Relaxed structures: Ru5GeSi4

The amount of Al in Ru5GeSi4 was varied, by putting it in place of one Si atom (8-fold site) in cells of 30 and 10 atoms. In each cell the atoms and the lattice relaxed.

Ru5GeSi4 (R-3m), relaxed in PBEsol (VASP):
{"group": "R-3m", "cell": {"a": 4.142, "c": 25.396}, "sites": [["Ge", "3a", 0, 0, 0], ["Ru", "3b", 0, 0, 0.5], ["Ru", "6c", 0, 0, 0.1016], ["Ru", "6c", 0, 0, 0.2985], ["Si", "6c", 0, 0, 0.1996], ["Si", "6c", 0, 0, 0.4013]]}

Ru5GeSi4 (R-3m), relaxed in PBE (GPAW):
{"group": "R-3m", "cell": {"a": 4.184, "c": 25.663}, "sites": [["Ge", "3a", 0, 0, 0], ["Ru", "3b", 0, 0, 0.5], ["Ru", "6c", 0, 0, 0.1016], ["Ru", "6c", 0, 0, 0.2984], ["Si", "6c", 0, 0, 0.1996], ["Si", "6c", 0, 0, 0.4013]]}

Al substituting for Si (8-fold site) in Ru5GeSi4 (R-3m), 8.33% Al, relaxed in PBEsol (VASP):
30
Lattice="-3.5876 6.2127 -0.0012 3.5865 6.212 -0.0025 -1.1941 -2.0682 -8.4754" pbc="T T T"
Ge -1.199 6.208 -8.476
Ru 0 4.145 -7.597
Ru -3.585 6.215 -7.597
Ru 0 8.284 -7.637
Si -2.404 4.12 -6.733
Si 1.183 6.238 -6.735
Si -2.364 8.286 -6.735
Ru -1.161 2.073 -5.91
Ru 2.375 4.173 -5.911
Ru -1.213 6.184 -5.91
Si 0.001 0.002 -5.075
Si 0.001 4.143 -5.076
Al 0 8.285 -5.082
Ru 1.165 2.072 -4.223
Ru -2.375 4.17 -4.222
Ru 1.211 6.187 -4.224
Si -1.222 2.072 -3.413
Si -1.182 6.237 -3.414
Si -1.183 10.332 -3.415
Ru 0 4.143 -2.581
Ru -3.587 6.213 -2.581
Ru 0 8.285 -2.545
Si 1.19 2.071 -1.727
Si -2.389 4.147 -1.726
Si 1.198 6.208 -1.728
Ru -1.193 2.071 -0.89
Ru 2.39 4.144 -0.891
Ru -1.197 6.212 -0.891
Ge -0.004 0.006 -0.002
Ge 0.007 4.141 -0.004

Al substituting for Si (8-fold site) in Ru5GeSi4 (R-3m), 8.33% Al, relaxed in PBE (CP2K):
30
Lattice="-3.6249 6.2786 -0.001 3.625 6.2787 -0.002 -1.2072 -2.0909 -8.5729" pbc="T T T"
Ge -1.212 6.272 -8.573
Ru 0.001 0.002 -7.675
Ru 0.001 4.188 -7.676
Ru 0 8.372 -7.718
Si -2.432 4.159 -6.8
Si 1.194 6.307 -6.802
Si -2.384 8.373 -6.802
Ru -1.172 2.094 -5.97
Ru 2.4 4.218 -5.971
Ru -1.226 6.249 -5.971
Si 0 0.001 -5.132
Si 0.001 4.187 -5.133
Al 0.001 8.373 -5.138
Ru 1.178 2.094 -4.271
Ru -2.401 4.213 -4.27
Ru 1.224 6.253 -4.272
Si -1.239 2.094 -3.454
Si -1.192 6.307 -3.455
Si -1.192 10.439 -3.456
Ru 0.001 0.001 -2.618
Ru 0 4.187 -2.619
Ru 0 8.372 -2.58
Si 1.201 2.094 -1.753
Si -2.413 4.193 -1.751
Si 1.213 6.273 -1.754
Ru -1.206 2.093 -0.909
Ru 2.416 4.188 -0.91
Ru -1.209 6.277 -0.909
Ge -0.005 0.008 -0.002
Ge 0.009 4.186 -0.003

Al substituting for Si (8-fold site) in Ru5GeSi4 (R-3m), 25% Al, relaxed in PBEsol (VASP):
10
Lattice="0 4.1381 0 -3.5837 2.0691 0 1.1946 -2.0691 8.5395" pbc="T T T"
Ru -2.389 4.138 0.837
Si -1.195 2.069 1.801
Ru 0 0 2.549
Al -2.389 4.138 3.426
Ru -1.195 2.069 4.323
Si 0 0 5.073
Ru -2.389 4.138 5.984
Si -1.195 2.069 6.807
Ru 0 0 7.633
Ge -2.389 4.138 8.535

Al substituting for Si (8-fold site) in Ru5GeSi4 (R-3m), 25% Al, relaxed in PBE (GPAW):
10
Lattice="0 4.1792 0 -3.6193 2.0896 0 1.2064 -2.0896 8.6319" pbc="T T T"
Ru -2.413 4.179 0.847
Si -1.206 2.09 1.826
Ru 0 0 2.577
Al -2.413 4.179 3.464
Ru -1.206 2.09 4.372
Si 0 0 5.126
Ru -2.413 4.179 6.046
Si -1.206 2.09 6.881
Ru 0 0 7.71
Ge -2.413 4.179 8.627

Al substituting for Si (8-fold site) in Ru5GeSi4 (R-3m), 25% Al, relaxed in r2SCAN (VASP):
10
Lattice="0 4.1447 0 -3.5894 2.0723 0 1.1965 -2.0723 8.5902" pbc="T T T"
Ru -2.393 4.145 0.843
Si -1.196 2.072 1.827
Ru 0 0 2.568
Al -2.393 4.145 3.448
Ru -1.196 2.072 4.347
Si 0 0 5.101
Ru -2.393 4.145 6.015
Si -1.196 2.072 6.841
Ru 0 0 7.672
Ge -2.393 4.145 8.586
